Relaxed structures: CdHgSSe

In CdHgSSe, every Hg atom was replaced by Mg or Zn. Each began in the structure of CdHgSSe, and the atoms and the lattice relaxed within its symmetry.

CdMgSSe (R3m), relaxed in PBEsol (Quantum ESPRESSO):
{"group": "R3m", "cell": {"a": 4.154, "c": 20.356}, "sites": [["Cd", "3a", 0, 0, 0.9954], ["Mg", "3a", 0, 0, 0.5049], ["S", "3a", 0, 0, 0.8713], ["Se", "3a", 0, 0, 0.3785]]}
